Relaxed structures: HfZrN2

Films of HfZrN2 with (010) faces were cut to different thicknesses. Each has the bulk's composition, and bare surfaces. The in-plane lattice was held at the bulk's, and all atoms relaxed.

The (010) surface of HfZrN2 (Pmmn), 4.5 Å film, relaxed in r2SCAN (VASP):
8
Lattice="6.4567 0 0 0 3.2097 0 0 0 15.2618" pbc="T T F"
N 0.91 0 6.35
N 3.994 0 6.587
Hf 2.39 1.605 6.554
Zr 5.727 1.605 6.587
Zr 0.73 0 8.675
Hf 4.067 0 8.708
N 2.463 1.605 8.675
N 5.547 1.605 8.912

The (010) surface of HfZrN2 (Pmmn), 4.5 Å film, relaxed in PBEsol (VASP):
8
Lattice="6.4084 0 0 0 3.1928 0 0 0 15.2618" pbc="T T F"
N 0.873 0 6.389
N 3.968 0 6.573
Hf 2.372 1.596 6.565
Zr 5.663 1.596 6.584
Zr 0.745 0 8.677
Hf 4.036 0 8.697
N 2.44 1.596 8.689
N 5.536 1.596 8.872

The (010) surface of HfZrN2 (Pmmn), 6.8 Å film, relaxed in r2SCAN (VASP):
12
Lattice="6.4567 0 0 0 3.2097 0 0 0 17.5236" pbc="T T F"
N 0.866 0 6.367
N 3.981 0 6.442
Hf 2.412 1.605 6.633
Zr 5.664 1.605 6.608
Zr 0.783 0 8.762
Hf 4.058 0 8.762
N 2.471 1.605 8.762
N 5.593 1.605 8.762
Hf 2.412 1.605 10.891
Zr 5.664 1.605 10.916
N 3.981 0 11.082
N 0.866 0 11.156

The (010) surface of HfZrN2 (Pmmn), 6.8 Å film, relaxed in PBEsol (VASP):
12
Lattice="6.4084 0 0 0 3.1928 0 0 0 17.5236" pbc="T T F"
N 0.847 0 6.39
N 3.963 0 6.444
Hf 2.398 1.596 6.643
Zr 5.616 1.596 6.621
Zr 0.785 0 8.762
Hf 4.021 0 8.762
N 2.442 1.596 8.762
N 5.566 1.596 8.762
Hf 2.398 1.596 10.881
Zr 5.616 1.596 10.903
N 0.847 0 11.134
N 3.963 0 11.079

The (010) surface of HfZrN2 (Pmmn), 9.0 Å film, relaxed in r2SCAN (VASP):
16
Lattice="6.4567 0 0 0 3.2097 0 0 0 19.7855" pbc="T T F"
N 0.915 0 6.34
N 4.018 0 6.502
Hf 2.436 1.605 6.598
Zr 5.731 1.605 6.568
Zr 0.79 0 8.715
N 2.502 1.605 8.74
Hf 4.079 0 8.773
N 5.589 1.605 8.762
N 0.868 0 11.024
N 3.955 0 11.045
Hf 2.378 1.605 11.012
Zr 5.667 1.605 11.071
Zr 0.726 0 13.218
Hf 4.02 0 13.188
N 2.438 1.605 13.283
N 5.542 1.605 13.446

The (010) surface of HfZrN2 (Pmmn), 9.0 Å film, relaxed in PBEsol (VASP):
16
Lattice="6.4084 0 0 0 3.1928 0 0 0 19.7855" pbc="T T F"
N 0.858 0 6.408
N 3.973 0 6.492
Hf 2.402 1.596 6.623
Zr 5.634 1.596 6.589
N 2.454 1.596 8.746
N 5.559 1.596 8.741
Zr 0.79 0 8.764
Hf 4.022 0 8.785
N 0.849 0 11.044
N 3.954 0 11.04
Hf 2.386 1.596 11
Zr 5.619 1.596 11.022
Zr 0.775 0 13.196
Hf 4.007 0 13.162
N 2.435 1.596 13.293
N 5.551 1.596 13.378
